Relaxed structures: TaMoCo3Cu

In TaMoCo3Cu, every Mo atom was replaced by Ti, V or W. Each began in the structure of TaMoCo3Cu, and the atoms and the lattice relaxed within its symmetry.

TaMoCo3Cu (R3m), spin-polarized, relaxed in SOGGA11 (VASP) (doubtful):
{"group": "R3m", "cell": {"a": 4.824, "c": 11.658}, "sites": [["Co", "9b", 0.0018, 0.5009, 0.125], ["Cu", "3a", 0, 0, 0.625], ["Mo", "3a", 0, 0, 0.2489], ["Ta", "3a", 0, 0, 0.0011]]}

TaTiCo3Cu (R3m), relaxed in SOGGA11 (VASP):
{"group": "R3m", "cell": {"a": 4.867, "c": 11.659}, "sites": [["Co", "9b", 0.0002, 0.5001, 0.1236], ["Cu", "3a", 0, 0, 0.6233], ["Ta", "3a", 0, 0, 0.0022], ["Ti", "3a", 0, 0, 0.2536]]}

TaVCo3Cu (R3m), relaxed in PBEsol (our DFT code):
{"group": "R3m", "cell": {"a": 4.698, "c": 11.194}, "sites": [["Co", "9b", 0.1668, 0.3337, 0.4552], ["Cu", "3a", 0, 0, 0.6211], ["Ta", "3a", 0, 0, 0.0037], ["V", "3a", 0, 0, 0.2595]]}

TaVCo3Cu (R3m), relaxed in SOGGA11 (VASP):
{"group": "R3m", "cell": {"a": 4.822, "c": 11.555}, "sites": [["Co", "9b", 0.1672, 0.3344, 0.4545], ["Cu", "3a", 0, 0, 0.6202], ["Ta", "3a", 0, 0, 0.0053], ["V", "3a", 0, 0, 0.261]]}

TaVCo3Cu (R3m), relaxed in r2SCAN+rVV10 (our DFT code) (doubtful: the cells may be in different spin or electronic states, so their differences needn't come from the stated change):
{"group": "R3m", "cell": {"a": 4.701, "c": 11.193}, "sites": [["Co", "9b", 0.0003, 0.5002, 0.1223], ["Cu", "3a", 0, 0, 0.6216], ["Ta", "3a", 0, 0, 0.0026], ["V", "3a", 0, 0, 0.2587]]}

TaVCo3Cu (R3m), relaxed in HSE06 (our DFT code) (doubtful: the cells may be in different spin or electronic states, so their differences needn't come from the stated change):
{"group": "R3m", "cell": {"a": 4.749, "c": 11.073}, "sites": [["Co", "9b", 0.003, 0.5015, 0.12], ["Cu", "3a", 0, 0, 0.6203], ["Ta", "3a", 0, 0, 0.0011], ["V", "3a", 0, 0, 0.2684]]}

TaWCo3Cu (R3m), spin-polarized, relaxed in SOGGA11 (VASP):
{"group": "R3m", "cell": {"a": 4.83, "c": 11.624}, "sites": [["Co", "9b", 0.167, 0.334, 0.4558], ["Cu", "3a", 0, 0, 0.6219], ["Ta", "3a", 0, 0, 0.0033], ["W", "3a", 0, 0, 0.2573]]}
